Nd8CoGa3 (P63mc)

The starting structure is Materials Project mp-1192259.

VASP relaxed the atoms and the lattice in PBE, with PBE PAW potentials (Co, Ga_d, Nd_3), a 520 eV cutoff, Gaussian smearing of 0.1 eV and 3×3×4 k-points along the computed cell's own vectors. The spins are collinear and spin–orbit coupling is left out, so no moment has an orbital part. An atom's moment is the part within a sphere round it, so the atoms' moments needn't add up to the cell's.

Computing times, on virtual CPUs of a shared server
Method | k-points | Work | Runs | Total CPU time
PBE (VASP) | 3×3×4 | 1 cell of 24 atoms, relaxed | 3 | 4.3 h
A total includes any relaxation, mostly from another method's geometry, and further runs for band edges, spin states, other properties or references, whose cells and meshes can differ.

The 4f electrons of Nd are frozen in the core, as in Nd³⁺, so no computed moment includes theirs. By Hund's rules the free ion has 3.27 μB, from spin and orbit together, and a crystal's field can lower that. The PBE formation energy is against the pure elements, each relaxed by the same method, and has no fitted corrections. In a test on known compounds, such values lay typically 0.05 eV per atom from measured enthalpies, and over 0.18 in one case of ten. It doesn't show whether the crystal is stable against other compounds.

The crystal is hexagonal (P63mc). Its 24-atom cell in fractional coordinates:
a, b, c = 10.442, 10.442, 7.09 Å; α, β, γ = 90°, 90°, 120°
Co 0.3333 0.6667 0.0555
Co 0.6667 0.3333 0.5555
Ga 0.6719 0.836 0.5386
Ga 0.164 0.836 0.5386
Ga 0.164 0.3281 0.5386
Ga 0.3281 0.164 0.0386
Ga 0.836 0.164 0.0386
Ga 0.836 0.6719 0.0386
Nd 0.6582 0.8291 0.989
Nd 0.1709 0.8291 0.989
Nd 0.1709 0.3418 0.989
Nd 0.3418 0.1709 0.489
Nd 0.8291 0.1709 0.489
Nd 0.8291 0.6582 0.489
Nd 0.3333 0.6667 0.6771
Nd 0.6667 0.3333 0.1771
Nd 0.0773 0.5387 0.2921
Nd 0.4613 0.5387 0.2921
Nd 0.4613 0.9227 0.2921
Nd 0.9227 0.4613 0.7921
Nd 0.5387 0.4613 0.7921
Nd 0.5387 0.0773 0.7921
Nd 0 0 0.2717
Nd 0 0 0.7717

Spin moments in μB, without the 4f electrons of Nd, in the same order of atoms:
PBE: 0.00 0.00 0.00 0.00 0.00 0.00 0.00 0.00 0.00 0.00 0.00 0.00 0.00 0.00 0.00 0.00 0.00 0.00 0.00 0.00 0.00 0.00 0.00 0.00

Net spin moment of the 24-atom cell, without the 4f electrons of Nd: PBE gives 0.00 μB
Formation energy: PBE gives −0.332 eV/atom
Volume: PBE gives 27.90 Å³ per atom

In PBE the state given has no atom with a moment of 0.1 μB or more, and no gap or one of under 0.1 eV. Its spins started with sizes of 2.5 μB on Co. The crystal was first relaxed from a start with parallel spins, and one other pattern of signs was then tried at that geometry. That ended with much the same moments as the first. An order that wasn't tried may lie lower. The relaxation kept the symmetry of the atoms and their starting spins. Any distortions of under 0.02 Å were then averaged out.